SnSb2O6 (P-31m)

SnSb2O6 was derived from PbSb2O6 (P-31m) by replacing Pb by Sn.

Structure relaxed by PBEsol in the program VASP. Also run on that structure: the hybrid PBE0@PBE (GPAW). Relaxed separately: the machine-learned potential MACE-MPA-0.

Computing times, on virtual CPUs of a shared Intel Xeon server
Method | k-points | One run
PBEsol (VASP) | 6×6×5 | not given
mBJ (VASP) | 6×6×5 | not given
PBE0@PBE (GPAW) | 3×3×3 | 2.4 min on 2 CPUs
MACE-MPA-0 | n/a | under 1 s on 1 CPU
One run is the wall time to compute the 9-atom cell from scratch, at fixed geometry with those k-points, plus any analysis of its bands, orbitals and charges, which differs between methods.

The PBE0@PBE k-mesh misses a band edge, which was reached by a step of 0.70 eV along the PBEsol bands. Spin-orbit coupling is left out of the properties listed below, though the crystal holds Sb.

Property | Method and value
Band gap (eV) | PBEsol gives 0.98, PBE0@PBE gives 2.60
Formation energy (eV/atom) | PBEsol gives −1.471, MACE-MPA-0 gives −1.565
Volume per atom (Å³) | PBEsol gives 14.26, MACE-MPA-0 gives 14.86
Mean static permittivity | PBEsol gives 24.0
Bulk modulus (GPa) | PBEsol gives 103, MACE-MPA-0 gives 94

In PBEsol the gap is indirect; the valence edge is mainly O p and Sn s; the conduction edge is mainly O p and Sb s.

At 0 K, PBEsol finds no imaginary vibration at the zone centre.

The crystal is trigonal (P-31m). Its primitive cell in JSON:
{"lattice_angstrom": [[5.3293, 0.0, 0.0], [-2.6647, 4.6153, 0.0], [0.0, 0.0, 5.217]], "species": ["O", "O", "O", "O", "O", "O", "Sb", "Sb", "Sn"], "fractional": [[0.3739, 0.3739, 0.7129], [0.6261, 0.0, 0.7129], [0.0, 0.6261, 0.7129], [0.3739, 0.0, 0.2871], [0.0, 0.3739, 0.2871], [0.6261, 0.6261, 0.2871], [0.6667, 0.3333, 0.5], [0.3333, 0.6667, 0.5], [0.0, 0.0, 0.0]]}